Relaxed structures: Hf3ZrS2Se6

One point defect at a time was put into Hf3ZrS2Se6: Se vacancy (site 4 of 4); Hf vacancy (next to 2 S and 4 Se). The perfect cell has 36 atoms. Its lattice was held, and the atoms relaxed.

Hf3ZrS2Se6 (P1), relaxed in r2SCAN+D3(BJ):
36
Lattice="6.4424 3.7286 -6.1307 -0.0171 -7.4572 -6.1488 -6.4767 3.7286 -6.1668" pbc="T T T"
Zr -0.043 0.001 -18.422
Se 1.053 -1.877 -13.874
Se -2.194 0 -13.862
Se 1.053 1.877 -13.874
Hf -3.266 -1.897 -12.308
Hf 3.193 -1.832 -12.29
Zr -0.026 0.001 -12.273
Hf 3.194 1.832 -12.29
Hf -0.049 3.729 -12.318
S -4.326 -3.729 -10.907
S 2.133 0 -10.889
Se -4.345 0 -10.76
Se 2.115 -3.729 -10.742
Se -1.123 -1.879 -10.719
Se 5.337 -1.85 -10.701
Se -1.123 1.879 -10.719
Se 2.115 3.729 -10.742
Se -1.123 5.578 -10.719
Se 1.07 -5.58 -7.725
Se 1.07 -1.877 -7.725
Se -2.177 0 -7.714
Se -5.389 1.851 -7.743
Se 1.07 1.877 -7.725
Se 4.283 3.729 -7.696
S -2.161 -3.729 -7.553
S -2.161 3.729 -7.553
S 4.299 0 -7.535
Hf -0.032 -3.728 -6.17
Hf -3.249 1.897 -6.159
Hf -0.032 3.729 -6.17
Hf 3.21 -1.832 -6.141
Zr -0.009 0.001 -6.124
Hf 3.211 1.832 -6.141
S 2.15 0 -4.74
Se -1.106 -1.879 -4.57
Se -1.106 1.879 -4.57

Hf3ZrS2Se6 (started in P1), relaxed in rVV10 (doubtful: it relaxed to a cell whose proportions differ from the given one's by over 8%):
{"group": "Cm", "cell": {"a": 13.059, "b": 7.538, "c": 6.141, "beta": 90.37}, "sites": [["Hf", "2a", 0.0011, 0.5, 0.9955], ["Hf", "4b", 0.2501, 0.2545, 0.9998], ["S", "2a", 0.1655, 0.5, 0.7692], ["S", "2a", 0.3328, 0.5, 0.2314], ["Se", "2a", 0.1665, 0, 0.7415], ["Se", "2a", 0.3341, 0, 0.2571], ["Se", "4b", 0.0846, 0.2519, 0.2626], ["Se", "4b", 0.4154, 0.2487, 0.7377], ["Zr", "2a", 0.4993, 0.5, 0.005]]}

A neutral Se vacancy (site 4 of 4) in Hf3ZrS2Se6 (P1), 36-atom cell, relaxed in r2SCAN+D3(BJ):
35
Lattice="6.4424 3.7286 -6.1307 -0.0171 -7.4572 -6.1488 -6.4767 3.7286 -6.1668" pbc="T T T"
Se 1.03 -1.808 -13.861
Se 1.033 1.808 -13.86
Hf -0.085 -3.701 -12.336
Hf 3.296 -1.849 -12.339
Hf -0.077 3.696 -12.333
Hf -3.428 -2.17 -12.112
Zr 0.304 -0.003 -12.098
S -4.402 -3.876 -10.802
Se 2.11 -3.698 -10.766
Se -1.163 -1.812 -10.792
Se -4.262 0.001 -10.834
S 2.298 -0.002 -10.788
Se -1.165 1.81 -10.796
Se 2.106 3.699 -10.761
Se 5.358 -1.852 -10.718
Se -1.142 5.564 -10.722
Se -2.197 -0.009 -7.801
Se -5.415 1.796 -7.784
Se 1.042 1.934 -7.77
Se 4.27 3.736 -7.788
Se 1.157 -5.603 -7.708
Se 1.163 -1.855 -7.716
S -2.104 -3.728 -7.599
S 4.231 -0.026 -7.512
S -2.23 3.757 -7.531
Hf 0.011 -3.724 -6.191
Hf -3.146 -1.878 -6.2
Zr -0.073 0.075 -6.179
Hf -3.274 1.804 -6.189
Hf 3.181 1.924 -6.18
Zr 6.39 3.654 -6.157
Hf 3.048 -1.558 -5.947
Se -1.079 -1.877 -4.59
S 2.072 0.147 -4.637
Se -1.118 1.892 -4.576

A neutral Se vacancy (site 4 of 4) in Hf3ZrS2Se6 (P1), 36-atom cell, relaxed in rVV10 (doubtful: it relaxed to a cell whose proportions differ from the given one's by over 8%):
35
Lattice="6.5092 3.7688 -6.1197 -0.0202 -7.5377 -6.1408 -6.5496 3.7688 -6.1618" pbc="T T T"
Se 1.036 -1.825 -13.877
Se 1.036 1.826 -13.878
Hf -0.094 -3.737 -12.327
Hf 3.332 -1.867 -12.318
Hf -0.086 3.732 -12.324
Hf -3.471 -2.196 -12.102
Zr 0.305 -0.002 -12.084
S -4.455 -3.914 -10.768
Se -1.179 -1.829 -10.751
Se -4.315 0.001 -10.794
Se -1.182 1.827 -10.755
Se 2.125 -3.739 -10.718
Se 5.41 -1.873 -10.664
S 2.311 -0.001 -10.75
Se 2.121 3.741 -10.717
Se -1.159 5.624 -10.67
Se -2.221 -0.01 -7.825
Se -5.478 1.82 -7.81
Se 1.051 1.951 -7.793
Se 4.317 3.777 -7.805
Se 1.164 -5.666 -7.732
Se 1.171 -1.874 -7.741
S -2.128 -3.769 -7.611
S 4.275 -0.023 -7.524
S -2.254 3.796 -7.547
Hf 0.011 -3.764 -6.189
Hf -3.177 -1.899 -6.194
Zr -0.078 0.081 -6.168
Hf -3.313 1.822 -6.184
Hf 3.211 1.947 -6.167
Zr 6.454 3.687 -6.138
Hf 3.076 -1.573 -5.943
Se -1.094 -1.896 -4.552
S 2.088 0.144 -4.608
Se -1.13 1.912 -4.537

A neutral Hf vacancy (next to 2 S and 4 Se) in Hf3ZrS2Se6 (P1), 36-atom cell, relaxed in r2SCAN+D3(BJ):
35
Lattice="6.4424 3.7286 -6.1307 -0.0171 -7.4572 -6.1488 -6.4767 3.7286 -6.1668" pbc="T T T"
Se 1.074 -1.906 -13.889
Se -2.209 0.028 -13.872
Se 1.073 1.806 -13.934
Hf -0.072 3.746 -12.493
Hf -3.246 -2.022 -12.327
Hf 3.207 -1.934 -12.298
Zr -0.044 -0.03 -12.327
Hf 3.18 1.618 -12.303
Se 2.435 3.963 -11.208
S -4.371 -3.674 -10.938
S 2.097 -0.048 -10.872
Se -4.328 0.009 -10.758
Se -1.07 1.916 -10.767
Se -1.068 5.504 -10.761
Se 2.161 -3.738 -10.726
Se -1.122 -1.851 -10.693
Se 5.345 -1.883 -10.723
Se -5.589 1.846 -7.911
Se 1.072 -5.564 -7.747
Se 1.012 -1.815 -7.662
Se 1.015 1.808 -7.691
Se 4.252 3.701 -7.724
S -2.121 -3.766 -7.58
S 4.238 -0.009 -7.59
S -2.069 3.82 -7.566
Se -2.642 0.342 -7.066
Zr -6.345 3.683 -6.163
Hf -0.113 3.711 -6.16
Hf -0.004 -3.746 -6.14
Hf 3.204 -1.858 -6.134
Hf 3.222 1.828 -6.141
Zr 0.003 0.068 -5.921
S 2.206 0.01 -4.682
Se -1.128 -1.933 -4.532
Se -0.915 1.93 -4.427

A neutral Hf vacancy (next to 2 S and 4 Se) in Hf3ZrS2Se6 (P1), 36-atom cell, relaxed in rVV10 (doubtful: it relaxed to a cell whose proportions differ from the given one's by over 8%):
35
Lattice="6.5092 3.7688 -6.1197 -0.0202 -7.5377 -6.1408 -6.5496 3.7688 -6.1618" pbc="T T T"
Se 1.079 -1.924 -13.906
Se -2.238 0.024 -13.878
Se 1.072 1.824 -13.944
Hf -0.083 3.788 -12.475
Hf -3.289 -2.059 -12.303
Hf 3.235 -1.96 -12.278
Zr -0.049 -0.03 -12.305
Hf 3.209 1.634 -12.289
Se 2.473 4.03 -11.2
S -4.429 -3.713 -10.884
S 2.11 -0.043 -10.837
Se 2.175 -3.776 -10.679
Se 5.393 -1.899 -10.666
Se -4.38 0.013 -10.711
Se -1.087 1.933 -10.714
Se -1.087 5.564 -10.706
Se -1.137 -1.874 -10.644
Se -5.65 1.875 -7.921
Se 1.08 -5.632 -7.758
Se 1.025 -1.838 -7.689
Se 1.028 1.83 -7.724
Se 4.296 3.743 -7.739
S -2.142 -3.803 -7.589
S 4.281 -0.006 -7.596
S -2.104 3.858 -7.583
Se -2.64 0.325 -7.136
Hf -0.128 3.748 -6.166
Hf -0.007 -3.784 -6.13
Hf 3.233 -1.88 -6.121
Hf 3.25 1.842 -6.127
Zr -6.413 3.726 -6.135
Zr -0.004 0.072 -5.921
S 2.223 0.012 -4.658
Se -1.14 -1.943 -4.491
Se -0.939 1.945 -4.403
